Relaxed structures: Co4PtAl5

Shear strain was applied to Co4PtAl5 between [110] and [001]. The strain is the decrease of the right angle between them, in hundredths of a radian. Indices refer to the conventional cell of the ordered crystal (P4/mmm). Only the atoms relaxed in the strained cells.

Co4PtAl5 (P4/mmm), relaxed in HSE06:
{"group": "P4/mmm", "cell": {"a": 2.793, "c": 15.087}, "sites": [["Al", "1d", 0.5, 0.5, 0.5], ["Al", "2h", 0.5, 0.5, 0.1208], ["Al", "2h", 0.5, 0.5, 0.3113], ["Co", "2g", 0, 0, 0.2173], ["Co", "2g", 0, 0, 0.4067], ["Pt", "1a", 0, 0, 0]]}

Co4PtAl5 (P4/mmm), relaxed in HSE12s+SOC:
{"group": "P4/mmm", "cell": {"a": 2.787, "c": 14.993}, "sites": [["Al", "1d", 0.5, 0.5, 0.5], ["Al", "2h", 0.5, 0.5, 0.121], ["Al", "2h", 0.5, 0.5, 0.3108], ["Co", "2g", 0, 0, 0.2175], ["Co", "2g", 0, 0, 0.4069], ["Pt", "1a", 0, 0, 0]]}

Co4PtAl5 (P4/mmm), +1.12% shear strain between [110] and [001], relaxed in r2SCAN:
{"group": "C2/m", "cell": {"a": 3.967, "b": 3.967, "c": 15.119, "beta": 90.64}, "sites": [["Al", "2d", 0, 0.5, 0.5], ["Al", "4i", 0.0014, 0.5, 0.6893], ["Al", "4i", 0.0025, 0.5, 0.8806], ["Co", "4i", 0.0008, 0, 0.594], ["Co", "4i", 0.0022, 0, 0.7843], ["Pt", "2a", 0, 0, 0]]}

Co4PtAl5 (P4/mmm), +1.12% shear strain between [110] and [001], relaxed in PBEsol:
{"group": "C2/m", "cell": {"a": 3.962, "b": 3.962, "c": 15.122, "beta": 90.64}, "sites": [["Al", "2d", 0, 0.5, 0.5], ["Al", "4i", 0.0014, 0.5, 0.6894], ["Al", "4i", 0.0024, 0.5, 0.8807], ["Co", "4i", 0.0008, 0, 0.5942], ["Co", "4i", 0.0021, 0, 0.7848], ["Pt", "2a", 0, 0, 0]]}

Co4PtAl5 (P4/mmm), +1.12% shear strain between [110] and [001], relaxed in HSE06:
{"group": "C2/m", "cell": {"a": 3.95, "b": 3.949, "c": 15.087, "beta": 90.64}, "sites": [["Al", "2d", 0, 0.5, 0.5], ["Al", "4i", 0.0016, 0.5, 0.6887], ["Al", "4i", 0.0029, 0.5, 0.8792], ["Co", "4i", 0.001, 0, 0.5933], ["Co", "4i", 0.0026, 0, 0.7827], ["Pt", "2a", 0, 0, 0]]}

Co4PtAl5 (P4/mmm), +1.12% shear strain between [110] and [001], relaxed in HSE12s+SOC:
{"group": "C2/m", "cell": {"a": 3.941, "b": 3.941, "c": 14.993, "beta": 90.64}, "sites": [["Al", "2d", 0, 0.5, 0.5], ["Al", "4i", 0.0014, 0.5, 0.6895], ["Al", "4i", 0.0027, 0.5, 0.8792], ["Co", "4i", 0.0009, 0, 0.5932], ["Co", "4i", 0.0024, 0, 0.7826], ["Pt", "2a", 0, 0, 0]]}

Co4PtAl5 (P4/mmm), +2.25% shear strain between [110] and [001], relaxed in r2SCAN:
{"group": "C2/m", "cell": {"a": 3.967, "b": 3.967, "c": 15.12, "beta": 91.29}, "sites": [["Al", "2d", 0, 0.5, 0.5], ["Al", "4i", 0.0029, 0.5, 0.6892], ["Al", "4i", 0.005, 0.5, 0.8805], ["Co", "4i", 0.0016, 0, 0.594], ["Co", "4i", 0.0044, 0, 0.7842], ["Pt", "2a", 0, 0, 0]]}

Co4PtAl5 (P4/mmm), +2.25% shear strain between [110] and [001], relaxed in PBEsol:
{"group": "C2/m", "cell": {"a": 3.962, "b": 3.962, "c": 15.122, "beta": 91.29}, "sites": [["Al", "2d", 0, 0.5, 0.5], ["Al", "4i", 0.0027, 0.5, 0.6894], ["Al", "4i", 0.0049, 0.5, 0.8806], ["Co", "4i", 0.0015, 0, 0.5942], ["Co", "4i", 0.0042, 0, 0.7847], ["Pt", "2a", 0, 0, 0]]}

Co4PtAl5 (P4/mmm), +2.25% shear strain between [110] and [001], relaxed in HSE06:
{"group": "C2/m", "cell": {"a": 3.95, "b": 3.949, "c": 15.088, "beta": 91.29}, "sites": [["Al", "2d", 0, 0.5, 0.5], ["Al", "4i", 0.0033, 0.5, 0.6887], ["Al", "4i", 0.0057, 0.5, 0.8791], ["Co", "4i", 0.0019, 0, 0.5933], ["Co", "4i", 0.0052, 0, 0.7827], ["Pt", "2a", 0, 0, 0]]}

Co4PtAl5 (P4/mmm), +2.25% shear strain between [110] and [001], relaxed in HSE12s+SOC:
{"group": "C2/m", "cell": {"a": 3.941, "b": 3.941, "c": 14.994, "beta": 91.29}, "sites": [["Al", "2d", 0, 0.5, 0.5], ["Al", "4i", 0.0031, 0.5, 0.6895], ["Al", "4i", 0.0055, 0.5, 0.8791], ["Co", "4i", 0.0019, 0, 0.5932], ["Co", "4i", 0.005, 0, 0.7825], ["Pt", "2a", 0, 0, 0]]}

Co4PtAl5 (P4/mmm), +3.38% shear strain between [110] and [001], relaxed in r2SCAN:
{"group": "C2/m", "cell": {"a": 3.967, "b": 3.967, "c": 15.121, "beta": 91.94}, "sites": [["Al", "2d", 0, 0.5, 0.5], ["Al", "4i", 0.0043, 0.5, 0.6892], ["Al", "4i", 0.0076, 0.5, 0.8804], ["Co", "4i", 0.0024, 0, 0.594], ["Co", "4i", 0.0067, 0, 0.7841], ["Pt", "2a", 0, 0, 0]]}

Co4PtAl5 (P4/mmm), +3.38% shear strain between [110] and [001], relaxed in PBEsol:
{"group": "C2/m", "cell": {"a": 3.962, "b": 3.962, "c": 15.124, "beta": 91.94}, "sites": [["Al", "2d", 0, 0.5, 0.5], ["Al", "4i", 0.0041, 0.5, 0.6893], ["Al", "4i", 0.0073, 0.5, 0.8805], ["Co", "4i", 0.0023, 0, 0.5942], ["Co", "4i", 0.0062, 0, 0.7847], ["Pt", "2a", 0, 0, 0]]}

Co4PtAl5 (P4/mmm), +3.38% shear strain between [110] and [001], relaxed in HSE06:
{"group": "C2/m", "cell": {"a": 3.95, "b": 3.949, "c": 15.089, "beta": 91.94}, "sites": [["Al", "2d", 0, 0.5, 0.5], ["Al", "4i", 0.0049, 0.5, 0.6886], ["Al", "4i", 0.0086, 0.5, 0.879], ["Co", "4i", 0.0029, 0, 0.5933], ["Co", "4i", 0.0078, 0, 0.7826], ["Pt", "2a", 0, 0, 0]]}

Co4PtAl5 (P4/mmm), +3.38% shear strain between [110] and [001], relaxed in HSE12s+SOC:
{"group": "C2/m", "cell": {"a": 3.942, "b": 3.941, "c": 14.995, "beta": 91.94}, "sites": [["Al", "2d", 0, 0.5, 0.5], ["Al", "4i", 0.0047, 0.5, 0.6894], ["Al", "4i", 0.0083, 0.5, 0.879], ["Co", "4i", 0.003, 0, 0.5931], ["Co", "4i", 0.0076, 0, 0.7824], ["Pt", "2a", 0, 0, 0]]}
